Orthorhombic Pd6In3Ti2Ga from first principles

Pd6In3Ti2Ga was built from Pd2InAl (P4/mmm) by replacing Al by Hf, then replacing 33.3% of the Hf by Ga in an ordered pattern, then replacing Hf by Ti.

Method
r2SCAN: meta-GGA DFT, gave the structure
HSE12s: hybrid DFT, relaxed for itself
PBEsol: plane-wave DFT, relaxed for itself

Computing times, on virtual CPUs of a shared AMD EPYC server
Method | k-points | One run
r2SCAN | 7×5×7 | 97 s on 1 CPU
PBEsol | 7×5×7 | 61 s on 1 CPU
r2SCAN+SOC | 7×5×7 | 72 s on 4 CPUs
HSE12s | 7×5×7 | 50 s on 12 CPUs
One run is the wall time to compute the 12-atom cell from scratch, at fixed geometry with those k-points, plus any analysis of its bands, orbitals and charges, which differs between methods.

HSE12s tends to make a metal's bands too wide and its moments too large, so a GGA is often nearer to measurement. HSE12s is a refit of the screened hybrid HSE06, with more exact exchange of half the range. The density of states is a broadened average over interpolated bands, and can be 20% or more from the value at the Fermi level itself.

Properties
Property | Method and value
Formation energy (eV/atom) | r2SCAN gives −0.614, PBEsol gives −0.595
Volume per atom (Å³) | r2SCAN gives 16.39, HSE12s gives 16.32, PBEsol gives 16.08
Bulk modulus (GPa) | PBEsol gives 149
Density of states within 0.4 eV of E_F (states/eV per atom) | r2SCAN gives 0.46, HSE12s gives 0.34, PBEsol gives 0.51

It has no band gap in r2SCAN, and the states at the Fermi level are mainly Ti d and Pd d. It has none in HSE12s either.

Stability
At 0 K, r2SCAN finds no imaginary vibration at the zone centre, though the machine-learned potential SevenNet-l3i5 finds it unstable, with imaginary vibration at the zone centre (down to 26i cm⁻¹).

Structure
The crystal is orthorhombic (Cmmm). Its primitive cell in extended XYZ format, in Å:
12
Lattice="-3.1818 -3.1818 0 0 0 -6.4963 3.1662 -6.348 0" pbc="T T T"
Ga -1.591 -1.591 -3.248
Ti -1.634 -4.73 -3.248
Ti 1.618 -4.8 -3.248
Pd 0 0 -4.729
Pd 0.02 -3.202 -4.679
Pd -0.036 -6.328 -4.679
Pd 0 0 -1.768
Pd 0.02 -3.202 -1.817
Pd -0.036 -6.328 -1.817
In -1.591 -1.591 0
In -1.583 -4.78 0
In 1.568 -4.749 0